Zr3Pt2RuZn3 (P-62m)

Zr3Pt2RuZn3 was derived from Zr3Pt2PdZn3 (P-62m) by replacing Pd by Ru.

The geometry is from r2SCAN (our DFT code, 500 eV cutoff) under symmetry constraints. Single-point runs followed with the hybrid HSE06 (our DFT code). Values from PBEsol (our DFT code) and the machine-learned potential PET-OMAD-S follow a separate relaxation.

Computing times, on virtual CPUs of a shared AMD EPYC server
Method | k-points | One run
r2SCAN (our DFT code) | 5×5×9 | 51 s on 1 CPU
r2SCAN (VASP) | 5×5×9 | not given
PBEsol (our DFT code) | 5×5×9 | 34 s on 1 CPU
OFR2 (VASP) | 5×5×9 | not given
r2SCAN+SOC (our DFT code) | 5×5×9 | 1.9 min on 1 CPU
HSE06 (our DFT code) | 5×5×9 | 67 s on 6 CPUs
HISS (our DFT code) | 5×5×9 | 88 s on 6 CPUs
PET-OMAD-S | n/a | under 1 s on 1 CPU
PBEsol+DMFT (w2dynamics) | 12×6×6 | not given
One run is the wall time to compute the 9-atom cell from scratch, at fixed geometry with those k-points, plus any analysis of its bands, orbitals and charges, which differs between methods. DMFT's k-points and times are for primitive cells, which can have fewer atoms, and one run covers its bands and all the iterations of its loop.

HSE06 tends to make a metal's bands too wide and its moments too large, so a GGA is often nearer to measurement. The density of states is a broadened average over interpolated bands, and can be 20% or more from the value at the Fermi level itself.

Formation energy (eV/atom): r2SCAN gives −0.732, PBEsol gives −0.666, PET-OMAD-S gives −0.690
Volume per atom (Å³): r2SCAN gives 17.09, PBEsol gives 16.67, PET-OMAD-S gives 16.60
Bulk modulus (GPa): PBEsol gives 159, PET-OMAD-S gives 152
Density of states at E_F (states/eV per atom): r2SCAN gives 0.70, HSE06 gives 0.60, PBEsol gives 0.74
Shear modulus (GPa): PBEsol gives 50, PET-OMAD-S gives 55
Debye temperature from elasticity (K): PBEsol gives 283, PET-OMAD-S gives 298
Highest phonon at Γ (cm⁻¹): PBEsol gives 221, PET-OMAD-S gives 225

It has no band gap in r2SCAN. It has none in HSE06 or HISS either. Dynamical mean-field theory (PBEsol+DMFT in w2dynamics; U = 4.7 eV and J = 0.62 eV on Ru d) describes the paramagnet at 600 K. Such results depend on U and J. The paramagnet is a Fermi liquid. It has a mass enhancement of 1.0 and no large unscreened d moment.

At 0 K, PBEsol finds an imaginary vibration in a supercell of 144 atoms, which may only come from too few k-points.

data_Zr3Pt2RuZn3
_symmetry_space_group_name_H-M 'P-62m'
_symmetry_Int_Tables_number 189
_cell_length_a 7.243
_cell_length_b 7.243
_cell_length_c 3.385
_cell_angle_alpha 90
_cell_angle_beta 90
_cell_angle_gamma 120
loop_
_atom_site_label
_atom_site_fract_x
_atom_site_fract_y
_atom_site_fract_z
Zn1 0 0.2748 0.5
Zr1 0 0.618 0
Ru1 0 0 0
Pt1 0.3333 0.6667 0.5